Relaxed structures: LaS

In LaS, every La atom was replaced by Y or Lu. Each began in the structure of LaS, and the atoms and the lattice relaxed within its symmetry.

LuS (Fm-3m), relaxed in PBEsol+D3(BJ) (VASP):
{"group": "Fm-3m", "cell": {"a": 5.255}, "sites": [["Lu", "4a", 0, 0, 0], ["S", "4b", 0, 0, 0.5]]}

LuS (Fm-3m), held on the lattice of LaS, relaxed in PBEsol (our DFT code):
{"group": "Fm-3m", "cell": {"a": 5.805}, "sites": [["Lu", "4a", 0, 0, 0], ["S", "4b", 0, 0, 0.5]]}

LuS (Fm-3m), held on the lattice of LaS, relaxed in r2SCAN (our DFT code):
{"group": "Fm-3m", "cell": {"a": 5.889}, "sites": [["Lu", "4a", 0, 0, 0], ["S", "4b", 0, 0, 0.5]]}

LuS (Fm-3m), held on the lattice of LaS, relaxed in PBE (CP2K):
{"group": "Fm-3m", "cell": {"a": 5.895}, "sites": [["Lu", "4a", 0, 0, 0], ["S", "4b", 0, 0, 0.5]]}
